Relaxed structures: Mg5Ag5Zn2

In Mg5Ag5Zn2, one Zn atom in 6 was replaced by Ga or Sn. All runs used one cell of 36 atoms, in which the atoms and the lattice relaxed.

Mg5Ag5Zn2 (C2/m), relaxed in r2SCAN (our DFT code):
{"group": "C2/m", "cell": {"a": 7.953, "b": 4.576, "c": 12.215, "beta": 102.25}, "sites": [["Ag", "2d", 0, 0.5, 0.5], ["Ag", "4i", 0.1079, 0, 0.3243], ["Ag", "4i", 0.1462, 0.5, 0.9367], ["Mg", "2a", 0, 0, 0], ["Mg", "4i", 0.1926, 0, 0.5777], ["Mg", "4i", 0.2228, 0.5, 0.1716], ["Zn", "4i", 0.0735, 0.5, 0.7184]]}

Mg5Ag5Zn2 (C2/m), relaxed in PBEsol (our DFT code):
{"group": "C2/m", "cell": {"a": 7.906, "b": 4.547, "c": 12.139, "beta": 102.2}, "sites": [["Ag", "2d", 0, 0.5, 0.5], ["Ag", "4i", 0.1073, 0, 0.3229], ["Ag", "4i", 0.1464, 0.5, 0.9369], ["Mg", "2a", 0, 0, 0], ["Mg", "4i", 0.1925, 0, 0.5774], ["Mg", "4i", 0.2227, 0.5, 0.1717], ["Zn", "4i", 0.0736, 0.5, 0.7182]]}

Mg5Ag5Zn2 (C2/m), relaxed in SOGGA11 (VASP):
{"group": "C2/m", "cell": {"a": 8.15, "b": 4.69, "c": 12.56, "beta": 102.09}, "sites": [["Ag", "2d", 0, 0.5, 0.5], ["Ag", "4i", 0.1102, 0, 0.3277], ["Ag", "4i", 0.1471, 0.5, 0.939], ["Mg", "2a", 0, 0, 0], ["Mg", "4i", 0.1921, 0, 0.5775], ["Mg", "4i", 0.2227, 0.5, 0.1698], ["Zn", "4i", 0.0725, 0.5, 0.7196]]}

Ga substituting for Zn in Mg5Ag5Zn2 (C2/m), 1 in 6, relaxed in r2SCAN (our DFT code):
36
Lattice="6.8923 -3.9793 0.0172 -6.8825 -3.9622 -0.0086 2.2746 -1.3132 -11.9332" pbc="T T T"
Ag 2.278 -6.606 -11.172
Ag -0.022 -2.632 -11.18
Ag 4.569 -2.638 -11.192
Mg 2.25 -3.974 -9.886
Mg 6.892 -3.979 -9.877
Mg -2.316 -3.924 -9.894
Zn 2.286 -6.608 -8.566
Zn -0.017 -2.638 -8.574
Ga 4.577 -2.642 -8.578
Ag 0.003 -5.28 -8.028
Ag 4.584 -5.304 -8.019
Ag 2.27 -1.31 -8.038
Mg -2.305 -3.958 -6.893
Mg 2.285 -3.966 -6.885
Mg 6.883 -3.974 -6.873
Ag 2.293 -6.612 -5.962
Ag -0.009 -2.642 -5.97
Ag 4.584 -2.646 -5.943
Mg 0.003 -5.286 -5.022
Mg 4.59 -5.301 -5.014
Mg 2.281 -1.317 -5.029
Ag -2.3 -3.969 -3.863
Ag 2.297 -3.965 -3.854
Ag 6.885 -3.975 -3.839
Zn -0.002 -2.648 -3.358
Zn 2.302 -6.616 -3.349
Zn 4.593 -2.652 -3.348
Mg 2.298 -1.327 -2.05
Mg 0.011 -5.293 -2.042
Mg 4.599 -5.304 -2.033
Ag 0.01 -2.645 -0.75
Ag 2.306 -6.628 -0.742
Ag 4.592 -2.651 -0.743
Mg -2.287 -3.964 -0.049
Mg 2.3 -3.979 -0.04
Mg 6.888 -3.977 -0.029

Ga substituting for Zn in Mg5Ag5Zn2 (C2/m), 1 in 6, relaxed in PBEsol (our DFT code):
36
Lattice="6.8519 -3.956 0.0187 -6.8418 -3.9384 -0.0093 2.2592 -1.3043 -11.8569" pbc="T T T"
Ag 2.263 -6.566 -11.103
Ag -0.024 -2.615 -11.112
Ag 4.54 -2.621 -11.119
Mg 2.23 -3.952 -9.821
Mg 6.855 -3.958 -9.812
Mg -2.305 -3.894 -9.83
Zn 2.27 -6.568 -8.505
Zn -0.019 -2.621 -8.515
Ga 4.548 -2.626 -8.521
Ag -0.004 -5.251 -8.004
Ag 4.555 -5.265 -7.995
Ag 2.26 -1.305 -8.015
Mg 6.847 -3.953 -6.823
Mg -2.292 -3.928 -6.845
Mg 2.266 -3.945 -6.836
Ag 2.279 -6.572 -5.919
Ag -0.01 -2.626 -5.928
Ag 4.555 -2.63 -5.911
Mg -0.001 -5.257 -4.996
Mg 4.562 -5.266 -4.987
Mg 2.269 -1.31 -5.003
Ag 6.846 -3.952 -3.798
Ag -2.287 -3.943 -3.826
Ag 2.282 -3.942 -3.817
Zn 2.288 -6.576 -3.328
Zn -0.003 -2.632 -3.337
Zn 4.565 -2.636 -3.331
Mg 0.01 -5.262 -2.03
Mg 4.573 -5.272 -2.02
Mg 2.286 -1.32 -2.037
Ag 2.293 -6.587 -0.733
Ag 0.009 -2.63 -0.742
Ag 4.567 -2.637 -0.736
Mg 2.287 -3.953 -0.023
Mg 6.85 -3.955 -0.013
Mg -2.275 -3.942 -0.033

Ga substituting for Zn in Mg5Ag5Zn2 (C2/m), 1 in 6, relaxed in SOGGA11 (VASP):
36
Lattice="7.0604 -4.0763 0.0208 -7.0505 -4.0592 -0.0104 2.3261 -1.3429 -12.271" pbc="T T T"
Ag 2.329 -6.766 -11.512
Ag -0.027 -2.694 -11.523
Ag 4.676 -2.7 -11.534
Mg 2.305 -4.071 -10.184
Mg 7.062 -4.077 -10.176
Mg -2.373 -4.02 -10.194
Zn 2.348 -6.775 -8.816
Zn -0.009 -2.705 -8.827
Ga 4.697 -2.712 -8.847
Ag -0.004 -5.419 -8.232
Ag 4.701 -5.422 -8.221
Ag 2.345 -1.354 -8.235
Mg 2.331 -4.072 -7.076
Mg 7.063 -4.078 -7.063
Mg -2.359 -4.042 -7.086
Ag 2.348 -6.775 -6.122
Ag -0.009 -2.705 -6.133
Ag 4.694 -2.71 -6.137
Mg -0.007 -5.417 -5.17
Mg 4.698 -5.421 -5.16
Mg 2.341 -1.351 -5.174
Ag -2.364 -4.056 -4.018
Ag 2.34 -4.06 -4.007
Ag 7.046 -4.068 -3.993
Zn 2.344 -6.773 -3.425
Zn -0.012 -2.703 -3.435
Zn 4.692 -2.709 -3.439
Mg 0.003 -5.42 -2.077
Mg 4.705 -5.429 -2.066
Mg 2.351 -1.357 -2.083
Ag 2.361 -6.787 -0.73
Ag 0.007 -2.71 -0.74
Ag 4.703 -2.715 -0.737
Mg -2.345 -4.061 -0.023
Mg 2.354 -4.074 -0.013
Mg 7.055 -4.073 -0.005

Sn substituting for Zn in Mg5Ag5Zn2 (C2/m), 1 in 6, relaxed in r2SCAN (our DFT code):
36
Lattice="6.9162 -3.9931 0.0203 -6.9068 -3.9768 -0.0101 2.2787 -1.3156 -12.052" pbc="T T T"
Ag 4.57 -2.639 -11.435
Ag 2.282 -6.629 -11.311
Ag -0.025 -2.639 -11.322
Mg 2.175 -4.028 -10.021
Mg 7.005 -4.045 -9.981
Mg -2.331 -3.846 -10.031
Zn 2.298 -6.625 -8.689
Zn -0.02 -2.654 -8.699
Sn 4.595 -2.653 -8.683
Ag 4.603 -5.436 -7.976
Ag 0.103 -5.245 -7.986
Ag 2.176 -1.256 -8.004
Mg -2.314 -4.016 -6.931
Mg 2.331 -3.958 -6.921
Mg 6.866 -3.964 -6.894
Ag 2.303 -6.631 -6.073
Ag -0.012 -2.656 -6.083
Ag 4.594 -2.652 -5.832
Mg 2.245 -1.296 -5.064
Mg 4.607 -5.361 -5.027
Mg 0.039 -5.286 -5.037
Ag -2.315 -4.01 -3.885
Ag 2.324 -3.96 -3.875
Ag 6.894 -3.98 -3.84
Zn 2.308 -6.632 -3.414
Zn -0.009 -2.66 -3.424
Zn 4.616 -2.665 -3.283
Mg 0.021 -5.299 -2.066
Mg 4.609 -5.339 -2.056
Mg 2.295 -1.325 -2.116
Ag 2.312 -6.65 -0.774
Ag 0.009 -2.654 -0.784
Ag 4.601 -2.656 -0.706
Mg -2.294 -3.973 -0.127
Mg 2.303 -3.996 -0.117
Mg 6.905 -3.987 -0.14

Sn substituting for Zn in Mg5Ag5Zn2 (C2/m), 1 in 6, relaxed in PBEsol (our DFT code):
36
Lattice="6.8746 -3.969 0.0176 -6.8665 -3.955 -0.0088 2.2684 -1.3097 -11.9669" pbc="T T T"
Ag 4.548 -2.626 -11.351
Ag 2.27 -6.592 -11.238
Ag -0.023 -2.625 -11.246
Mg 2.163 -4.007 -9.951
Mg -2.315 -3.825 -9.959
Mg 6.968 -4.023 -9.911
Zn 2.286 -6.589 -8.627
Zn -0.018 -2.64 -8.636
Sn 4.57 -2.638 -8.617
Ag 0.096 -5.22 -7.956
Ag 2.172 -1.254 -7.975
Ag 4.576 -5.397 -7.948
Mg -2.299 -3.988 -6.874
Mg 2.312 -3.939 -6.865
Mg 6.833 -3.945 -6.839
Ag 2.29 -6.594 -6.033
Ag -0.011 -2.642 -6.042
Ag 4.568 -2.637 -5.8
Mg 0.038 -5.258 -5.01
Mg 4.58 -5.328 -5.001
Mg 2.235 -1.291 -5.037
Ag -2.3 -3.988 -3.843
Ag 6.854 -3.957 -3.801
Ag 2.311 -3.938 -3.835
Zn 2.294 -6.594 -3.398
Zn -0.009 -2.645 -3.407
Zn 4.589 -2.65 -3.266
Mg 0.019 -5.27 -2.054
Mg 2.282 -1.317 -2.103
Mg 4.581 -5.306 -2.046
Ag 2.297 -6.611 -0.772
Ag 0.007 -2.639 -0.78
Ag 4.574 -2.641 -0.702
Mg -2.284 -3.952 -0.103
Mg 2.289 -3.97 -0.095
Mg 6.867 -3.964 -0.114

Sn substituting for Zn in Mg5Ag5Zn2 (C2/m), 1 in 6, relaxed in SOGGA11 (VASP):
36
Lattice="7.078 -4.0865 0.0161 -7.0709 -4.0742 -0.0081 2.3383 -1.35 -12.3941" pbc="T T T"
Ag 4.684 -2.704 -11.775
Ag 2.34 -6.788 -11.664
Ag -0.022 -2.706 -11.672
Mg 2.247 -4.127 -10.324
Mg 7.162 -4.135 -10.287
Mg -2.373 -3.957 -10.332
Zn 2.369 -6.799 -8.966
Zn 0.002 -2.726 -8.974
Sn 4.708 -2.718 -8.929
Ag 4.723 -5.575 -8.211
Ag 0.119 -5.377 -8.219
Ag 2.231 -1.288 -8.217
Mg -2.363 -4.116 -7.125
Mg 2.39 -4.056 -7.117
Mg 7.027 -4.057 -7.093
Ag 2.355 -6.793 -6.263
Ag -0.01 -2.717 -6.271
Ag 4.701 -2.714 -5.98
Mg 4.712 -5.495 -5.189
Mg 0.043 -5.407 -5.197
Mg 2.295 -1.325 -5.219
Ag -2.374 -4.112 -4.048
Ag 7.048 -4.069 -4.022
Ag 2.381 -4.049 -4.04
Zn 2.354 -6.79 -3.496
Zn -0.013 -2.718 -3.504
Zn 4.728 -2.73 -3.349
Mg 2.342 -1.352 -2.154
Mg 4.712 -5.467 -2.097
Mg 0.019 -5.422 -2.105
Ag 2.359 -6.806 -0.767
Ag 0.003 -2.714 -0.775
Ag 4.707 -2.717 -0.694
Mg -2.355 -4.07 -0.078
Mg 2.354 -4.086 -0.07
Mg 7.066 -4.08 -0.077
